Relaxed structures: TaPd

In TaPd, a fraction x of the Ta atoms was replaced by V. Every composition used one cell of 8 atoms with 4 of these sites, and the atoms and the lattice relaxed.

Ta3VPd4 (I4mm), relaxed in PBEsol (VASP):
{"group": "I4mm", "cell": {"a": 4.582, "c": 11.884}, "sites": [["Pd", "2a", 0, 0, 0.0637], ["Pd", "2a", 0, 0, 0.5659], ["Pd", "4b", 0, 0.5, 0.4321], ["Ta", "2a", 0, 0, 0.3246], ["Ta", "4b", 0, 0.5, 0.1813], ["V", "2a", 0, 0, 0.8189]]}

TaVPd2 (P4mm), spin-polarized, relaxed in r2SCAN (VASP):
{"group": "P4mm", "cell": {"a": 3.199, "c": 6.014}, "sites": [["Pd", "1a", 0, 0, 0.3526], ["Pd", "1b", 0.5, 0.5, 0.6299], ["Ta", "1a", 0, 0, 0.8736], ["V", "1b", 0.5, 0.5, 0.1439]]}

TaVPd2 (P4mm), spin-polarized, relaxed in PBEsol (VASP):
{"group": "P4mm", "cell": {"a": 3.192, "c": 5.885}, "sites": [["Pd", "1a", 0, 0, 0.3549], ["Pd", "1b", 0.5, 0.5, 0.6282], ["Ta", "1a", 0, 0, 0.8728], ["V", "1b", 0.5, 0.5, 0.1441]]}

TaV3Pd4 (I4mm), relaxed in PBEsol (VASP):
{"group": "I4mm", "cell": {"a": 4.43, "c": 11.785}, "sites": [["Pd", "2a", 0, 0, 0.074], ["Pd", "2a", 0, 0, 0.5729], ["Pd", "4b", 0, 0.5, 0.4322], ["Ta", "2a", 0, 0, 0.8153], ["V", "2a", 0, 0, 0.3086], ["V", "4b", 0, 0.5, 0.1824]]}

VPd (P4/nmm), relaxed in PBEsol (VASP):
{"group": "P4/nmm", "origin": 2, "cell": {"a": 3.053, "c": 5.943}, "sites": [["Pd", "2c", 0.25, 0.25, 0.3526], ["V", "2c", 0.25, 0.25, 0.8782]]}
